Relaxed structures: Al7P6As

In Al7P6As, one Al atom in 14 (site 1 of 4) was replaced by Mg, Si or Sn. All runs used one cell of 28 atoms, in which the atoms and the lattice relaxed.

Al7P6As (Imm2), relaxed in r2SCAN:
{"group": "Imm2", "cell": {"a": 3.895, "b": 27.259, "c": 5.503}, "sites": [["Al", "2b", 0, 0.5, 0.987], ["Al", "4d", 0, 0.0738, 0.0027], ["Al", "4d", 0, 0.2148, 0.0018], ["Al", "4d", 0, 0.3566, 0.0021], ["As", "2a", 0, 0, 0.7502], ["P", "4d", 0, 0.1441, 0.7499], ["P", "4d", 0, 0.2857, 0.7505], ["P", "4d", 0, 0.4273, 0.7495]]}

Al7P6As (Imm2), relaxed in r2SCAN+D3(BJ)-ATM:
{"group": "Imm2", "cell": {"a": 3.882, "b": 27.168, "c": 5.485}, "sites": [["Al", "2a", 0, 0, 0.013], ["Al", "4d", 0, 0.1434, 0.9979], ["Al", "4d", 0, 0.2851, 0.9982], ["Al", "4d", 0, 0.4262, 0.9973], ["As", "2b", 0, 0.5, 0.2497], ["P", "4d", 0, 0.0727, 0.2505], ["P", "4d", 0, 0.2143, 0.2495], ["P", "4d", 0, 0.3559, 0.2501]]}

Mg substituting for Al (site 1 of 4) in Al7P6As (Imm2), 1 in 14, spin-polarized, relaxed in r2SCAN:
28
Lattice="3.8942 -0.0014 -5.5291 -3.8926 -0.0013 -5.528 -1.9462 13.7367 -2.7607" pbc="T T T"
Al 0.002 2.031 -11.048
Al -0.017 9.758 -11.036
P -1.946 5.839 -9.686
P -1.945 9.641 -9.699
Al -1.946 3.925 -8.29
Al -1.946 7.77 -8.304
Al 1.948 7.837 -8.284
Mg -1.947 11.682 -8.289
Al 1.949 11.701 -8.275
As 0.001 0.104 -6.898
P -3.891 3.954 -6.916
P 0 4.005 -6.923
P -3.883 7.827 -6.918
P -0.008 7.845 -6.923
P -3.988 11.744 -6.804
P 0.098 11.742 -6.808
Al 0 2.092 -5.534
Al -3.892 5.895 -5.528
Al 0 5.924 -5.528
Al 0.019 9.766 -5.507
P -1.941 2.025 -4.156
P 1.943 2.003 -4.161
P -1.945 5.899 -4.149
P -1.945 9.775 -4.145
Al -1.967 0.034 -2.844
Al 1.967 0.023 -2.844
Al -1.946 3.96 -2.762
As 0.001 0.003 -1.375

Mg substituting for Al (site 1 of 4) in Al7P6As (Imm2), 1 in 14, spin-polarized, relaxed in PBEsol:
28
Lattice="3.8851 -0.0013 -5.5183 -3.8864 -0.0011 -5.5192 -1.9435 13.7206 -2.7568" pbc="T T T"
Al -0.001 2.032 -11.029
Al -0.019 9.747 -11.017
P -1.945 5.826 -9.672
P -1.945 9.621 -9.684
Al -1.944 3.917 -8.276
Al -1.944 7.752 -8.291
Al 1.942 7.829 -8.268
Mg -1.945 11.657 -8.274
Al 1.942 11.684 -8.255
As -0.002 0.102 -6.877
P -3.886 3.953 -6.906
P -0.002 4.009 -6.912
P -3.877 7.82 -6.908
P -0.011 7.839 -6.911
P -3.979 11.729 -6.793
P 0.089 11.726 -6.797
Al -0.001 2.1 -5.525
Al -3.885 5.891 -5.52
Al -0.001 5.924 -5.517
Al 0.017 9.756 -5.497
P 1.937 2.001 -4.154
P -1.938 2.027 -4.15
P -1.943 5.895 -4.142
P -1.943 9.763 -4.138
Al -1.965 0.035 -2.845
Al 1.965 0.023 -2.843
Al -1.942 3.958 -2.758
As 0 0.001 -1.37

Mg substituting for Al (site 1 of 4) in Al7P6As (Imm2), 1 in 14, spin-polarized, relaxed in r2SCAN+D3(BJ)-ATM:
28
Lattice="3.8809 -0.0012 -5.5106 -3.878 -0.0013 -5.5085 -1.9388 13.6912 -2.7512" pbc="T T T"
Al 0.004 2.025 -11.01
Al -0.015 9.726 -10.998
P -1.938 5.819 -9.653
P -1.937 9.609 -9.665
Al -1.938 3.911 -8.262
Al 1.942 3.946 -8.262
Al -1.939 7.743 -8.276
Al 1.943 7.811 -8.256
Mg -1.94 11.642 -8.26
Al 1.944 11.662 -8.249
As 0.002 0.102 -6.872
P -3.876 3.942 -6.892
P 0 3.993 -6.9
P -3.868 7.801 -6.894
P -0.007 7.819 -6.9
P -3.971 11.705 -6.78
P 0.098 11.703 -6.787
Al 0 2.086 -5.514
Al -3.878 5.876 -5.508
Al 0 5.906 -5.509
Al 0.019 9.734 -5.489
P -1.934 2.019 -4.14
P 1.937 1.996 -4.147
P -1.937 5.88 -4.134
P -1.938 9.742 -4.131
Al -1.96 0.033 -2.834
Al 1.96 0.023 -2.835
As 0.002 0.003 -1.369

Si substituting for Al (site 1 of 4) in Al7P6As (Imm2), 1 in 14, spin-polarized, relaxed in r2SCAN:
28
Lattice="3.908 0.0057 -5.4696 -3.9068 0.0046 -5.4687 -1.9513 13.5473 -2.7471" pbc="T T T"
Al 0 2.007 -10.921
Al 0 5.837 -10.918
P -1.951 5.85 -9.557
P -1.951 9.729 -9.56
As -1.949 13.477 -9.588
Al -1.953 3.913 -8.181
Al 1.956 3.891 -8.186
Al 1.955 7.741 -8.196
Al -1.952 7.768 -8.155
Si -1.95 11.552 -8.175
P -3.88 11.572 -6.925
P -0.022 11.573 -6.924
P -3.909 3.914 -6.835
P 0.004 3.878 -6.83
P 0.016 7.746 -6.825
P -3.92 7.759 -6.827
Al -3.888 13.525 -5.579
Al -0.014 13.531 -5.579
Al -3.896 9.689 -5.474
Al -0.007 9.683 -5.476
Al 0.002 1.976 -5.42
Al 0.003 5.809 -5.447
P -1.963 1.962 -4.1
P 1.964 1.976 -4.096
P -1.954 5.807 -4.1
P -1.952 9.643 -4.131
As -1.951 13.544 -4.13
Al -1.952 11.543 -2.753

Si substituting for Al (site 1 of 4) in Al7P6As (Imm2), 1 in 14, spin-polarized, relaxed in PBEsol:
28
Lattice="3.9003 0.0067 -5.4658 -3.8973 0.0043 -5.4636 -1.9444 13.5203 -2.7453" pbc="T T T"
Al 0.002 2.01 -10.908
Al 0.002 5.828 -10.905
P -1.943 9.705 -9.558
As -1.94 13.447 -9.585
P -1.945 5.842 -9.547
Al -1.948 3.91 -8.172
Al 1.953 3.886 -8.179
Al 1.953 7.724 -8.187
Si -1.943 11.525 -8.179
Al -1.945 7.755 -8.145
P -3.858 11.547 -6.923
P -0.028 11.548 -6.921
P -3.899 3.911 -6.828
P 0.006 3.868 -6.824
P -3.91 7.744 -6.82
P 0.019 7.727 -6.818
Al -3.872 13.497 -5.582
Al -0.014 13.505 -5.582
Al -3.883 9.669 -5.468
Al -0.008 9.662 -5.471
Al 0.004 1.971 -5.412
Al 0.004 5.793 -5.44
P -1.957 1.961 -4.096
P 1.962 1.978 -4.09
P -1.948 5.795 -4.096
P -1.945 9.621 -4.126
Al -1.946 11.519 -2.751
As 0.001 0 -1.379

Si substituting for Al (site 1 of 4) in Al7P6As (Imm2), 1 in 14, spin-polarized, relaxed in r2SCAN+D3(BJ)-ATM:
28
Lattice="3.8936 0.006 -5.4522 -3.8924 0.0047 -5.4513 -1.9437 13.5 -2.7389" pbc="T T T"
Al 0 2.001 -10.886
Al 0 5.817 -10.883
As -1.941 13.43 -9.559
P -1.944 5.831 -9.527
P -1.943 9.695 -9.53
Al -1.946 3.9 -8.155
Al 1.949 3.878 -8.16
Al 1.948 7.714 -8.17
Si -1.943 11.512 -8.151
Al -1.944 7.742 -8.129
P -3.863 11.532 -6.903
P -0.023 11.533 -6.902
P -3.894 3.901 -6.813
P 0.004 3.864 -6.809
P -3.905 7.732 -6.806
P 0.016 7.719 -6.804
Al -3.872 13.478 -5.562
Al -0.014 13.485 -5.562
Al -0.007 9.649 -5.459
Al -3.881 9.655 -5.457
Al 0.002 1.968 -5.403
Al 0.003 5.788 -5.43
P -1.955 1.955 -4.087
P 1.957 1.97 -4.082
P -1.946 5.787 -4.087
P -1.944 9.609 -4.118
As -1.943 13.497 -4.116
Al -1.945 11.502 -2.744

Sn substituting for Al (site 1 of 4) in Al7P6As (Imm2), 1 in 14, relaxed in r2SCAN:
28
Lattice="3.9464 -0.0116 -5.5039 -3.9455 -0.0115 -5.5033 -1.9731 13.673 -2.7231" pbc="T T T"
Al 0.001 2.01 -10.995
Al 0.001 5.84 -10.988
Al -0.008 9.677 -10.986
P -1.972 9.566 -9.671
P -1.97 5.811 -9.64
Al -1.967 3.904 -8.23
Al 1.968 3.928 -8.231
Al -1.971 7.7 -8.216
Sn -1.973 11.613 -8.126
As 0 0.116 -6.885
P -3.945 3.931 -6.892
P 0 3.953 -6.881
P -3.947 7.78 -6.888
P 0.002 7.788 -6.887
P -4.144 11.688 -6.757
P 0.198 11.685 -6.759
Al 0 5.868 -5.478
Al 0.009 9.691 -5.48
Al 0 2.086 -5.432
P -1.986 2.013 -4.132
P 1.987 1.998 -4.134
P -1.974 5.862 -4.132
P -1.973 9.725 -4.145
Al -1.989 0.044 -2.817
Al 1.989 0.036 -2.817
Al -1.973 11.657 -2.774
Al -1.974 7.789 -2.741
As 0 0.012 -1.406

Sn substituting for Al (site 1 of 4) in Al7P6As (Imm2), 1 in 14, relaxed in PBEsol:
28
Lattice="3.942 -0.0096 -5.4909 -3.9406 -0.0097 -5.4899 -1.9703 13.6454 -2.7211" pbc="T T T"
Al 0.001 2.014 -10.971
Al 0.001 5.832 -10.962
Al -0.011 9.658 -10.96
P -1.967 5.803 -9.619
P -1.969 9.553 -9.64
Al -1.964 3.901 -8.21
Al 1.966 3.924 -8.213
Al -1.968 7.684 -8.19
Sn -1.97 11.593 -8.098
As 0.001 0.117 -6.865
P -3.94 3.928 -6.88
P 0.001 3.95 -6.868
P -3.946 7.765 -6.873
P 0.006 7.773 -6.872
P -4.145 11.66 -6.746
P 0.205 11.658 -6.748
Al 0.001 5.858 -5.463
Al 0.013 9.671 -5.468
Al 0.001 2.091 -5.415
P -1.986 2.013 -4.125
P 1.987 1.998 -4.126
P -1.972 5.849 -4.126
P -1.97 9.697 -4.145
Al -1.989 0.045 -2.817
Al 1.989 0.037 -2.817
Al -1.971 11.628 -2.787
Al -1.972 7.771 -2.736
As 0 0.015 -1.408

Sn substituting for Al (site 1 of 4) in Al7P6As (Imm2), 1 in 14, relaxed in r2SCAN+D3(BJ)-ATM:
28
Lattice="3.934 -0.0121 -5.4828 -3.9331 -0.0121 -5.4822 -1.9667 13.6232 -2.7111" pbc="T T T"
Al 0.001 2.002 -10.953
Al 0.001 5.818 -10.946
Al -0.008 9.641 -10.943
P -1.964 5.79 -9.603
P -1.965 9.532 -9.632
Al -1.961 3.89 -8.198
Al 1.962 3.913 -8.199
Al -1.965 7.671 -8.183
Sn -1.966 11.566 -8.087
As 0 0.111 -6.854
P -3.932 3.916 -6.867
P 0 3.937 -6.854
P -3.935 7.752 -6.861
P 0.003 7.76 -6.86
P -4.133 11.645 -6.731
P 0.2 11.642 -6.732
Al 0 5.845 -5.456
Al 0.009 9.656 -5.459
Al 0 2.077 -5.409
P -1.981 2.006 -4.116
P 1.982 1.991 -4.118
P -1.968 5.841 -4.117
P -1.967 9.689 -4.131
Al -1.984 0.043 -2.806
Al 1.985 0.035 -2.806
Al -1.967 11.615 -2.767
Al -1.968 7.761 -2.73
As 0 0.013 -1.403
